Relaxed structures: BaZrO3

A uniaxial stress strained BaZrO3 along [001]. Positive strain is tensile. The atoms and the rest of the lattice relaxed, so that the only stress is the imposed one.

BaZrO3 (I4/mcm), -0.5% uniaxial strain along [001], relaxed in PBEsol (Quantum ESPRESSO) (doubtful):
{"group": "I4/mcm", "cell": {"a": 5.918, "c": 8.339}, "sites": [["Ba", "4b", 0, 0.5, 0.25], ["O", "4a", 0, 0, 0.25], ["O", "8h", 0.2344, 0.2656, 0], ["Zr", "4c", 0, 0, 0]]}

BaZrO3 (I4/mcm), -1% uniaxial strain along [001], relaxed in PBEsol (Quantum ESPRESSO) (doubtful):
{"group": "I4/mcm", "cell": {"a": 5.926, "c": 8.297}, "sites": [["Ba", "4b", 0, 0.5, 0.25], ["O", "4a", 0, 0, 0.25], ["O", "8h", 0.2365, 0.2635, 0], ["Zr", "4c", 0, 0, 0]]}

BaZrO3 (I4/mcm), -1.5% uniaxial strain along [001], relaxed in PBEsol (Quantum ESPRESSO) (doubtful):
{"group": "I4/mcm", "cell": {"a": 5.934, "c": 8.256}, "sites": [["Ba", "4b", 0, 0.5, 0.25], ["O", "4a", 0, 0, 0.25], ["O", "8h", 0.2401, 0.2599, 0], ["Zr", "4c", 0, 0, 0]]}

BaZrO3 (I4/mcm), -1.5% uniaxial strain along [001], other dimensions held, relaxed in PBEsol (Quantum ESPRESSO) (doubtful):
{"group": "I4/mcm", "cell": {"a": 5.91, "c": 8.256}, "sites": [["Ba", "4b", 0, 0.5, 0.25], ["O", "4a", 0, 0, 0.25], ["O", "8h", 0.2356, 0.2644, 0], ["Zr", "4c", 0, 0, 0]]}
